Relaxed structures: MgIrO4

One point defect at a time was put into MgIrO4: Mg-on-Ir antisite; O interstitial. The perfect cell has 24 atoms. Its lattice was held, and the atoms relaxed.

A neutral Mg-on-Ir antisite in MgIrO4 (P21/c), 24-atom cell, relaxed in r2SCAN (VASP):
24
Lattice="3.5047 0 5.0174 -2.0626 4.6476 4.999 -2.0626 -4.6476 4.999" pbc="T T T"
Mg 0 0 0
O 0.04 0.811 1.816
Mg -1.031 -2.324 2.499
Mg 1.752 0 2.509
Mg -1.031 2.324 2.499
O 1.787 1.001 4.314
O -0.825 1.458 4.373
O -0.85 -3.149 4.457
Ir 0.721 -2.324 5.008
Mg -2.063 0 4.999
Ir 0.721 2.324 5.008
O -0.357 -0.886 5.756
O 0.744 -3.167 6.668
O 0.752 1.434 6.761
O -1.89 0.821 6.895
Ir -0.31 0 7.508
O 1.27 -0.821 8.12
O -1.372 -1.434 8.254
O -1.364 3.167 8.348
O -0.264 0.886 9.26
O 0.205 -1.458 10.642
O 0.229 3.149 10.559
O -2.407 -1.001 10.701
O -0.661 -0.811 13.199

A neutral Mg-on-Ir antisite in MgIrO4 (P21/c), 24-atom cell, relaxed in PBEsol (VASP):
24
Lattice="3.5285 0 5.0106 -2.063 4.6325 4.9826 -2.063 -4.6325 4.9826" pbc="T T T"
Mg 0 0 0
O 0.033 0.799 1.824
Mg -1.031 -2.316 2.491
Mg 1.764 0 2.505
Mg -1.031 2.316 2.491
O 1.805 0.988 4.31
O -0.807 1.448 4.372
O -0.842 -3.138 4.455
Ir 0.733 -2.316 4.997
Mg -2.063 0 4.983
Ir 0.733 2.316 4.997
O -0.341 -0.88 5.745
O 0.76 -3.153 6.658
O 0.758 1.434 6.744
O -1.881 0.815 6.88
Ir -0.299 0 7.488
O 1.284 -0.815 8.096
O -1.355 -1.434 8.232
O -1.358 3.153 8.318
O -0.256 0.88 9.231
O 0.245 3.138 10.52
O 0.21 -1.448 10.603
O -2.402 -0.988 10.665
O -0.631 -0.799 13.152

A neutral O interstitial in MgIrO4 (P21/c), 24-atom cell, relaxed in r2SCAN (VASP):
25
Lattice="3.5047 0 5.0174 -2.0626 4.6476 4.999 -2.0626 -4.6476 4.999" pbc="T T T"
O 0.118 0.671 2.048
O 1.79 0.944 4.271
O -0.939 1.46 4.388
Mg -2.059 -4.548 5.04
Mg -1.959 -0.056 4.968
Ir 0.604 2.314 4.994
O -0.194 -0.88 5.718
O -2.283 -2.141 5.763
O 0.762 1.432 6.749
O 0.786 -3.201 6.753
O -1.859 0.771 6.85
Ir -0.263 -4.612 7.525
Ir -0.275 -0.045 7.484
Mg -3.005 2.316 7.472
Mg 2.407 2.261 7.625
O 1.304 -0.874 8.122
O -1.425 -1.421 8.25
O -1.295 3.181 8.251
O -0.176 0.872 9.24
O -2.804 1.482 9.345
Ir -1.221 2.306 9.976
O 0.11 -1.346 10.544
O 0.363 3.117 10.613
O -2.424 -0.869 10.767
O -0.75 -0.787 13.158

A neutral O interstitial in MgIrO4 (P21/c), 24-atom cell, relaxed in PBEsol (VASP):
25
Lattice="3.5285 0 5.0106 -2.063 4.6325 4.9826 -2.063 -4.6325 4.9826" pbc="T T T"
O 0.124 0.677 2.056
O 1.797 0.939 4.256
O -0.928 1.464 4.387
Mg -1.958 -0.05 4.947
Mg -2.063 -4.525 5.029
Ir 0.625 2.312 4.983
O -2.278 -2.167 5.718
O -0.196 -0.884 5.711
O 0.797 -3.195 6.731
O 0.78 1.425 6.723
O -1.847 0.779 6.833
Mg -3.006 2.311 7.448
Ir -0.255 -4.602 7.51
Ir -0.264 -0.041 7.463
Mg 2.43 2.258 7.614
O 1.314 -0.873 8.095
O -1.415 -1.409 8.232
O -1.284 3.173 8.236
O -0.163 0.87 9.208
O -2.791 1.473 9.321
Ir -1.212 2.298 9.954
O 0.141 -1.359 10.508
O 0.369 3.117 10.581
O -2.415 -0.869 10.748
O -0.734 -0.781 13.119
